Relaxed structures: Sc4SiTe3

In Sc4SiTe3, one Te atom in 12 (site 1 of 3) was replaced by S or Se. All runs used one cell of 32 atoms, in which the atoms and the lattice relaxed.

S substituting for Te (site 1 of 3) in Sc4SiTe3 (P2/c), 1 in 12, relaxed in r2SCAN:
32
Lattice="4.8238 0 6.6154 0 8.1275 0 -9.4015 0 6.5999" pbc="T T T"
Si -0.572 0.991 1.652
S -0.572 5.065 1.652
Sc 0.48 2.953 3.067
Sc 0.39 7.144 3.213
Sc -2.693 0.9 3.263
Sc -2.679 5.287 3.312
Te -1.73 3.084 4.946
Si -1.703 7.154 4.906
Te -5.273 0.988 4.952
Te 1.84 1.039 4.96
Te -5.273 5.034 4.952
Te 1.84 5.053 4.96
Sc -0.604 5.318 6.417
Sc -7.853 0.9 6.641
Sc -0.718 0.884 6.578
Sc -7.867 5.287 6.592
Sc -3.821 7.201 6.555
Sc 3.289 7.144 6.706
Sc -3.994 2.811 6.762
Sc 3.199 2.953 6.852
Te 0.698 3.094 8.248
Si -2.861 0.948 8.26
Te -6.42 3.094 8.271
Te -2.861 5.036 8.26
Te -6.401 7.114 8.255
Te 0.679 7.114 8.264
Sc -1.728 2.811 9.757
Sc -5.004 0.884 9.941
Sc -1.901 7.201 9.964
Sc -5.118 5.318 10.102
Te -3.992 3.084 11.574
Si -4.019 7.154 11.613

S substituting for Te (site 1 of 3) in Sc4SiTe3 (P2/c), 1 in 12, relaxed in PBEsol:
32
Lattice="4.7633 0 6.5242 0 8.0048 0 -9.275 0 6.5027" pbc="T T T"
Si -0.564 0.981 1.628
S -0.564 5.008 1.628
Sc 0.465 2.954 3.026
Sc -2.681 0.908 3.208
Sc -2.634 5.182 3.239
Sc 0.409 7.019 3.16
Si -1.68 7.051 4.825
Te -5.201 0.963 4.88
Te 1.818 1.033 4.89
Te -1.71 3.03 4.88
Te -5.201 4.939 4.88
Te 1.818 4.973 4.89
Sc -0.595 5.226 6.331
Sc -0.688 0.878 6.484
Sc -7.769 5.182 6.52
Sc -3.782 7.07 6.456
Sc -7.722 0.908 6.551
Sc 3.226 7.019 6.621
Sc -3.94 2.774 6.657
Sc 3.17 2.954 6.755
Si -2.82 0.921 8.142
Te 0.684 3.054 8.12
Te -2.82 4.955 8.142
Te -6.303 7.005 8.127
Te -6.324 3.054 8.164
Te 0.664 7.005 8.156
Sc -1.699 2.774 9.626
Sc -4.952 0.878 9.799
Sc -1.858 7.07 9.827
Sc -5.044 5.226 9.953
Te -3.93 3.03 11.404
Si -3.959 7.051 11.458

Se substituting for Te (site 1 of 3) in Sc4SiTe3 (P2/c), 1 in 12, relaxed in r2SCAN:
32
Lattice="4.826 0 6.6313 0 8.167 0 -9.4138 0 6.6217" pbc="T T T"
Si -0.573 0.974 1.657
Se -0.573 5.074 1.657
Sc 0.505 2.894 3.102
Sc -2.699 0.908 3.283
Sc 0.396 7.211 3.266
Sc -2.753 5.335 3.396
Si -1.713 7.202 4.939
Te -5.28 0.997 4.967
Te 1.84 1.028 4.972
Te -1.726 3.103 4.964
Te -5.28 5.061 4.967
Te 1.84 5.069 4.972
Sc -0.609 5.357 6.443
Sc -7.808 5.335 6.539
Sc -0.731 0.896 6.617
Sc -3.836 7.246 6.591
Sc -7.862 0.908 6.652
Sc 3.283 7.211 6.679
Sc -3.991 2.813 6.788
Sc 3.174 2.894 6.842
Si -2.867 0.951 8.283
Te -6.429 3.11 8.289
Te 0.694 3.11 8.277
Te -2.867 5.059 8.283
Te -6.42 7.154 8.281
Te 0.685 7.154 8.285
Sc -1.744 2.813 9.778
Sc -5.004 0.896 9.949
Sc -1.899 7.246 9.975
Sc -5.126 5.357 10.123
Te -4.009 3.103 11.602
Si -4.022 7.202 11.627

Se substituting for Te (site 1 of 3) in Sc4SiTe3 (P2/c), 1 in 12, relaxed in PBEsol:
32
Lattice="4.7625 0 6.5395 0 8.0441 0 -9.2832 0 6.525" pbc="T T T"
Si -0.565 0.959 1.633
Se -0.565 5.008 1.633
Sc 0.495 2.877 3.066
Sc -2.684 0.914 3.233
Sc 0.414 7.088 3.218
Sc -2.711 5.235 3.329
Te -5.207 0.975 4.896
Te 1.816 1.016 4.903
Te -1.703 3.053 4.897
Te -5.207 4.967 4.896
Te 1.816 4.983 4.903
Si -1.689 7.098 4.864
Sc -0.599 5.264 6.362
Sc -0.701 0.895 6.523
Sc -7.703 5.235 6.462
Sc -3.799 7.118 6.495
Sc -7.73 0.914 6.558
Sc 3.218 7.088 6.588
Sc -3.935 2.779 6.681
Sc 3.138 2.877 6.739
Si -2.825 0.927 8.165
Te -6.333 3.074 8.176
Te 0.682 3.074 8.155
Te -2.825 4.98 8.165
Te -6.323 7.049 8.157
Te 0.672 7.049 8.173
Sc -1.716 2.779 9.65
Sc -4.95 0.895 9.807
Sc -1.852 7.118 9.836
Sc -5.052 5.264 9.969
Te -3.947 3.053 11.434
Si -3.962 7.098 11.466
